Relaxed structures: CsInBr3

In CsInBr3, a fraction x of the Cs atoms was replaced by Rb. Every composition used one cell of 10 atoms with 2 of these sites, and the atoms and the lattice relaxed.

CsInBr3 (Imm2), relaxed in MS0 (VASP):
{"group": "Imm2", "cell": {"a": 9.332, "b": 14.926, "c": 6.596}, "sites": [["Br", "4c", 0.2304, 0, 0.5122], ["Br", "8e", 0.22, 0.358, 0.5119], ["Cs", "4d", 0, 0.3217, 0.0061], ["In", "4c", 0.1474, 0, 0.1377]]}

CsRbIn2Br6 (Cm), relaxed in MS0 (VASP):
{"group": "Cm", "cell": {"a": 15.852, "b": 9.269, "c": 6.587, "beta": 113.42}, "sites": [["Br", "4b", 0.0063, 0.2639, 0.9915], ["Br", "4b", 0.1426, 0.2133, 0.628], ["Br", "4b", 0.3513, 0.2732, 0.3384], ["Cs", "2a", 0.3205, 0.5, 0.815], ["In", "4b", 0.0007, 0.3521, 0.359], ["Rb", "2a", 0.1779, 0, 0.1912]]}

RbInBr3 (Imm2), relaxed in PBEsol (our DFT code):
{"group": "Imm2", "cell": {"a": 8.993, "b": 14.125, "c": 6.345}, "sites": [["Br", "4c", 0.2423, 0.5, 0.4761], ["Br", "8e", 0.2149, 0.1518, 0.4883], ["In", "4c", 0.1527, 0.5, 0.8632], ["Rb", "4d", 0, 0.1785, 0.0042]]}
